Relaxed structures: Cd2AsCl

Hydrostatic pressure was applied to Cd2AsCl. The atoms and the lattice relaxed at each pressure.

Cd2AsCl (P3m1), relaxed in PBEsol (GPAW):
{"group": "P3m1", "cell": {"a": 4.42, "c": 6.729}, "sites": [["As", "1b", "1/3", "2/3", 0.9082], ["Cd", "1a", 0, 0, 0.9375], ["Cd", "1b", "1/3", "2/3", 0.5314], ["Cl", "1a", 0, 0, 0.3746]]}

Cd2AsCl (P3m1), at 1.5 GPa, relaxed in PBEsol (GPAW):
{"group": "P3m1", "cell": {"a": 4.402, "c": 6.448}, "sites": [["As", "1b", "1/3", "2/3", 0.918], ["Cd", "1a", 0, 0, 0.9326], ["Cd", "1b", "1/3", "2/3", 0.5253], ["Cl", "1a", 0, 0, 0.3759]]}

Cd2AsCl (P3m1), at 3 GPa, relaxed in PBEsol (GPAW):
{"group": "P3m1", "cell": {"a": 4.56, "c": 5.482}, "sites": [["As", "1b", "1/3", "2/3", 0.9379], ["Cd", "1a", 0, 0, 0.9378], ["Cd", "1b", "1/3", "2/3", 0.438], ["Cl", "1a", 0, 0, 0.438]]}

Cd2AsCl (P3m1), at 4.5 GPa, relaxed in PBEsol (GPAW):
{"group": "P3m1", "cell": {"a": 4.521, "c": 5.452}, "sites": [["As", "1b", "1/3", "2/3", 0.9378], ["Cd", "1a", 0, 0, 0.9381], ["Cd", "1b", "1/3", "2/3", 0.4373], ["Cl", "1a", 0, 0, 0.4385]]}

Cd2AsCl (started in P3m1), at 6 GPa, relaxed in PBEsol (GPAW):
{"group": "P-6m2", "cell": {"a": 4.49, "c": 5.418}, "sites": [["As", "1b", 0, 0, 0.5], ["Cd", "1a", 0, 0, 0], ["Cd", "1f", "2/3", "1/3", 0.5], ["Cl", "1e", "2/3", "1/3", 0]]}
